Computed properties of Hf2W (Fmmm)

Hf2W was modelled from Nb2W (Fmmm; itself made from Nb by substitution) by replacing Nb by Hf.

Method
We optimised the atoms and lattice with plane-wave PBEsol in VASP, keeping the symmetry. For comparison we relaxed it with the machine-learned potential MACE-MPA-0.

Computing times, on virtual CPUs of a shared server
Method | k-points | One run
PBEsol (VASP) | 14×14×14 | 2.5 min on 1 CPU
SCAN (VASP) | 14×14×14 | 3.2 min on 4 CPUs
MACE-MPA-0 | n/a | under 1 s on 1 CPU
One run is the wall time to compute the 3-atom cell from scratch, at fixed geometry with those k-points, plus any analysis of its bands, orbitals and charges, which differs between methods.

A machine-learned potential finds that this structure, once disturbed, distorts and gains at least 7 meV per atom. The density of states is a broadened average over interpolated bands, and can be 20% or more from the value at the Fermi level itself. The Fermi velocity is from interpolated bands, which at times puts it 10 to 20% too low.

Properties
Property | PBEsol | MACE-MPA-0
Formation energy (eV/atom) | 0.172 | 0.145
Volume per atom (Å³) | 19.05 | 19.76
Bulk modulus (GPa) | n/a | 140
Density of states at E_F (states/eV per atom) | 1.35 | n/a
Mean Fermi velocity (10⁵ m/s) | 3.6 | n/a

It has no band gap in PBEsol, and the states at the Fermi level are mainly Hf d and W d.

Stability
At 0 K, MACE-MPA-0 finds no imaginary vibration in a supercell of 48 atoms. In PBEsol it is unstable against its elements.

Structure
data_Hf2W
_symmetry_space_group_name_H-M 'Fmmm'
_symmetry_Int_Tables_number 69
_cell_length_a 3.316
_cell_length_b 4.854
_cell_length_c 14.207
_cell_angle_alpha 90
_cell_angle_beta 90
_cell_angle_gamma 90
loop_
_atom_site_label
_atom_site_fract_x
_atom_site_fract_y
_atom_site_fract_z
Hf1 0 0 0.3447
W1 0 0 0